MgAsP (C222)

MgAsP was derived from MgAs2 (I4122) by making a 2 + 2 superlattice of As and P (001) planes.

The geometry is from HSE06 (VASP, 370 eV cutoff) under symmetry constraints. Single-point runs followed with GLLB-SC (GPAW). Values from r2SCAN (VASP) and the machine-learned potential MACE-MPA-0 follow a separate relaxation.

Computing times, on virtual CPUs of a shared Intel Xeon server
Method | k-points | One run
HSE06 (VASP) | 3×2×2 | not given
r2SCAN (VASP) | 6×4×4 | not given
GLLB-SC (GPAW) | 6×4×4 | 2.6 min on 4 CPUs
MACE-MPA-0 | n/a | under 1 s on 1 CPU
One run is the wall time to compute the 12-atom cell from scratch, at fixed geometry with those k-points, plus any analysis of its bands, orbitals and charges, which differs between methods. Semilocal runs correct the energies, forces and stresses of HSE06 (VASP) for a coarse k-mesh, and a single run's time leaves them out.

The formation energy's elemental references include orthorhombic P. The HSE06 k-mesh is coarse, which can put its gap about 0.1 eV off.

data_MgAsP
_symmetry_space_group_name_H-M 'C222'
_symmetry_Int_Tables_number 21
_cell_length_a 11.021
_cell_length_b 11.023
_cell_length_c 4.483
_cell_angle_alpha 90
_cell_angle_beta 90
_cell_angle_gamma 90
loop_
_atom_site_label
_atom_site_fract_x
_atom_site_fract_y
_atom_site_fract_z
Mg1 0.25 0.75 0.2275
Mg2 0 0.5 0
Mg3 0 0 0.5
P1 0.157 0.0872 0.1201
As1 0.3421 0.0977 0.3716

At 0 K, PBEsol in the program VASP finds no imaginary vibration at the zone centre, though MACE-MPA-0 finds a vibration that is very soft or unstable.

Property | Method and value
Band gap (eV) | HSE06 gives 1.77, r2SCAN gives 1.37, GLLB-SC gives 2.00
Formation energy (eV/atom) | HSE06 gives −0.422, r2SCAN gives −0.437, MACE-MPA-0 gives −0.268
Volume per atom (Å³) | HSE06 gives 22.69, r2SCAN gives 22.78, MACE-MPA-0 gives 22.78
Bulk modulus (GPa) | HSE06 gives 46, r2SCAN gives 47
Harmonic-mean electron mass (m_e) | r2SCAN gives 0.189
Harmonic-mean hole mass (m_e) | r2SCAN gives 0.34

In HSE06 the gap is direct in this ordered cell; the valence edge is mainly As p and P p.